Relaxed structures: Nb2O5

In Nb2O5, one O atom in 20 (next to 1 Nb) was replaced by N or P. All runs used one cell of 28 atoms, in which the atoms and the lattice relaxed.

Nb2O5 (C2/c), relaxed in revTPSS (VASP):
{"group": "C2/c", "cell": {"a": 12.93, "b": 4.963, "c": 5.647, "beta": 104.81}, "sites": [["Nb", "8f", 0.1405, 0.2401, 0.2469], ["O", "4e", 0, 0.1049, 0.25], ["O", "8f", 0.1099, 0.4443, 0.9714], ["O", "8f", 0.2056, 0.0728, 0.6274]]}

N substituting for O (next to 1 Nb) in Nb2O5 (C2/c), 1 in 20, spin-polarized, relaxed in PBE (Quantum ESPRESSO):
28
Lattice="6.4436 2.487 0.0353 -1.3684 4.9552 5.4981 -1.3772 -4.9704 5.5096" pbc="T T T"
O 6.091 3.09 1.36
Nb 1.444 1.149 1.465
O 3.31 2.159 2.074
O 0.782 2.728 2.682
O 4.306 -0.252 2.873
O 1.817 0.351 3.485
Nb 0.755 -1.226 4.143
O -1.029 -0.58 4.132
Nb 3.571 1.258 4.144
Nb 0.79 3.762 4.159
O 2.551 -2.179 4.831
O 2.609 2.81 4.822
N 0.175 -2.744 5.404
O 0.1 2.223 5.402
O 3.621 0.244 5.626
O 3.608 5.206 5.616
O 1.121 -0.304 6.237
O 1.111 4.603 6.235
Nb 2.836 -1.266 6.891
O -1.706 0.559 6.872
Nb 0.09 1.235 6.91
Nb 2.912 3.678 6.889
O 1.932 2.144 7.58
O -0.585 2.764 8.101
O 2.909 -0.271 8.395
O 0.401 0.325 8.973
Nb 2.221 1.246 9.636
O 4.029 1.895 9.668

P substituting for O (next to 1 Nb) in Nb2O5 (C2/c), 1 in 20, spin-polarized, relaxed in PBE (Quantum ESPRESSO):
28
Lattice="6.4289 2.5798 -0.0084 -1.3011 4.8769 5.5301 -1.4117 -5.1622 5.7599" pbc="T T T"
O 6.014 3.048 1.476
Nb 1.426 1.022 1.73
O 3.295 2.182 2.082
O 4.336 -0.199 2.81
O 0.796 2.622 2.904
O 1.906 0.282 3.758
Nb 3.62 1.358 3.989
O -0.993 -0.551 4.164
Nb 0.785 -1.236 4.27
Nb 0.762 3.793 4.283
O 2.673 2.738 4.918
O 2.442 -2.333 5.073
O 4.176 0.088 5.55
O 0.121 2.182 5.551
O 3.665 5.129 5.584
P -0.621 -2.812 5.654
O 1.217 -0.368 6.335
O 1.184 4.518 6.309
Nb 2.98 3.528 6.939
Nb 2.815 -1.487 7.047
O -1.609 0.393 6.987
Nb 0.159 1.176 7.024
O 2.008 2.056 7.694
O -0.483 2.589 8.29
O 2.863 -0.378 8.499
O 0.37 0.103 9.244
Nb 2.159 0.961 9.873
O 3.959 1.72 9.905

P substituting for O (next to 1 Nb) in Nb2O5 (C2/c), 1 in 20, spin-polarized, relaxed in revTPSS (VASP):
28
Lattice="6.4643 2.5569 0.0035 -1.3364 4.9291 5.5349 -1.4129 -5.1064 5.6757" pbc="T T T"
O 6.069 2.993 1.493
Nb 1.468 0.988 1.722
O 3.306 2.184 2.052
O 4.376 -0.204 2.835
O 0.786 2.65 2.866
O 1.923 0.324 3.757
Nb 3.615 1.436 3.968
Nb 0.755 -1.205 4.208
O 5.439 2.093 4.159
Nb 0.742 3.82 4.249
O 2.659 2.8 4.903
O 2.439 -2.292 4.998
O 0.102 2.22 5.508
P -0.648 -2.796 5.568
O 4.184 0.082 5.563
O 3.667 5.168 5.608
O 1.205 -0.336 6.28
O 1.185 4.551 6.288
Nb 2.891 -1.383 6.962
O -1.645 0.404 6.962
Nb 0.138 1.195 6.993
Nb 2.987 3.587 6.957
O 1.978 2.092 7.692
O -0.541 2.687 8.215
O 2.904 -0.318 8.448
O 0.369 0.212 9.123
Nb 2.153 1.082 9.806
O 3.969 1.836 9.817
